Trigonal SrCdAlSi2 from first principles

The starting structure is that of SrAl2Si2 (P-3m1), with 1/2 of the Al replaced by Cd in one ordered arrangement.

PBE: plane-wave DFT (VASP), gave the structure
PET-OMat-S: machine-learned potential, relaxed for itself

Computing times, on virtual CPUs of a shared server
Method | k-points | One run
PBE (VASP) | 9×9×5 | 1.9 min on 1 CPU
PET-OMat-S | n/a | under 1 s on 1 CPU
One run is the wall time to compute the 5-atom cell from scratch, at fixed geometry with those k-points, plus any analysis of its bands, orbitals and charges, which differs between methods.

The density of states is a broadened average over interpolated bands, and can be 20% or more from the value at the Fermi level itself.

The crystal is trigonal (P3m1). Its primitive cell in POSCAR format:
SrCdAlSi2
1.0
4.3074 0 0
-2.1537 3.7304 0
0 0 7.5645
Al Si Sr Cd
1 2 1 1
Direct
0 0 0.376
0 0 0.7288
0.6667 0.3333 0.2678
0.3333 0.6667 0.0001
0.6667 0.3333 0.6273

Property | PBE | PET-OMat-S
Formation energy (eV/atom) | −0.130 | −0.118
Volume per atom (Å³) | 24.31 | 24.46
Bulk modulus (GPa) | 51 | 46
Density of states at E_F (states/eV per atom) | 0.41 | n/a
Shear modulus (GPa) | 24 | 16
Highest phonon at Γ (cm⁻¹) | 310 | 300

It has no band gap in PBE, and the states at the Fermi level are mainly Si p.

At 0 K, PBE finds no imaginary vibration at the zone centre.